Relaxed structures: Pd3S2

In Pd3S2, every Pd atom was replaced by Ni or Cu. Each began in the structure of Pd3S2, and the atoms and the lattice relaxed within its symmetry.

Pd3S2 (R32), relaxed in LDA (GPAW):
{"group": "R32", "cell": {"a": 6.055, "c": 7.672}, "sites": [["Pd", "9d", 0, 0.742, 0], ["S", "6c", 0, 0, 0.2443]]}

Pd3S2 (R32), relaxed in TM (VASP):
{"group": "R32", "cell": {"a": 6.153, "c": 7.712}, "sites": [["Pd", "9d", 0, 0.7443, 0], ["S", "6c", 0, 0, 0.2453]]}

Pd3S2 (R32), relaxed in SCAN (VASP):
{"group": "R32", "cell": {"a": 6.149, "c": 7.764}, "sites": [["Pd", "9d", 0, 0.7427, 0], ["S", "6c", 0, 0, 0.2423]]}

Ni3S2 (R32), relaxed in TM (VASP):
{"group": "R32", "cell": {"a": 5.67, "c": 6.972}, "sites": [["Ni", "9d", 0, 0.7475, 0], ["S", "6c", 0, 0, 0.2508]]}

Ni3S2 (R32), relaxed in SCAN (VASP):
{"group": "R32", "cell": {"a": 5.662, "c": 7.041}, "sites": [["Ni", "9d", 0, 0.7439, 0], ["S", "6c", 0, 0, 0.2455]]}

Cu3S2 (R32), relaxed in r2SCAN (our DFT code):
{"group": "R32", "cell": {"a": 5.924, "c": 7.459}, "sites": [["Cu", "9d", 0, 0.7405, 0], ["S", "6c", 0, 0, 0.2495]]}

Cu3S2 (R32), relaxed in PBEsol (our DFT code):
{"group": "R32", "cell": {"a": 5.878, "c": 7.31}, "sites": [["Cu", "9d", 0, 0.744, 0], ["S", "6c", 0, 0, 0.255]]}

Cu3S2 (R32), relaxed in LDA (GPAW):
{"group": "R32", "cell": {"a": 5.833, "c": 7.207}, "sites": [["Cu", "9d", 0, 0.745, 0], ["S", "6c", 0, 0, 0.2575]]}

Cu3S2 (R32), relaxed in TM (VASP):
{"group": "R32", "cell": {"a": 5.932, "c": 7.149}, "sites": [["Cu", "9d", 0, 0.7502, 0], ["S", "6c", 0, 0, 0.2624]]}

Cu3S2 (R32), relaxed in SCAN (VASP):
{"group": "R32", "cell": {"a": 5.903, "c": 7.463}, "sites": [["Cu", "9d", 0, 0.7386, 0], ["S", "6c", 0, 0, 0.248]]}

Cu3S2 (R32), held on the lattice of Pd3S2, relaxed in r2SCAN (our DFT code):
{"group": "R32", "cell": {"a": 6.173, "c": 7.809}, "sites": [["Cu", "9d", 0, 0.7274, 0], ["S", "6c", 0, 0, 0.2338]]}

Cu3S2 (R32), held on the lattice of Pd3S2, relaxed in PBEsol (our DFT code):
{"group": "R32", "cell": {"a": 6.1, "c": 7.746}, "sites": [["Cu", "9d", 0, 0.7324, 0], ["S", "6c", 0, 0, 0.237]]}

Cu3S2 (R32), held on the lattice of Pd3S2, relaxed in LDA (GPAW):
{"group": "R32", "cell": {"a": 6.055, "c": 7.671}, "sites": [["Cu", "9d", 0, 0.733, 0], ["S", "6c", 0, 0, 0.2381]]}

Cu3S2 (R32), held on the lattice of Pd3S2, relaxed in TM (VASP):
{"group": "R32", "cell": {"a": 6.153, "c": 7.712}, "sites": [["Cu", "9d", 0, 0.7484, 0], ["S", "6c", 0, 0, 0.2453]]}

Cu3S2 (R32), held on the lattice of Pd3S2, relaxed in SCAN (VASP):
{"group": "R32", "cell": {"a": 6.149, "c": 7.765}, "sites": [["Cu", "9d", 0, 0.7227, 0], ["S", "6c", 0, 0, 0.2336]]}
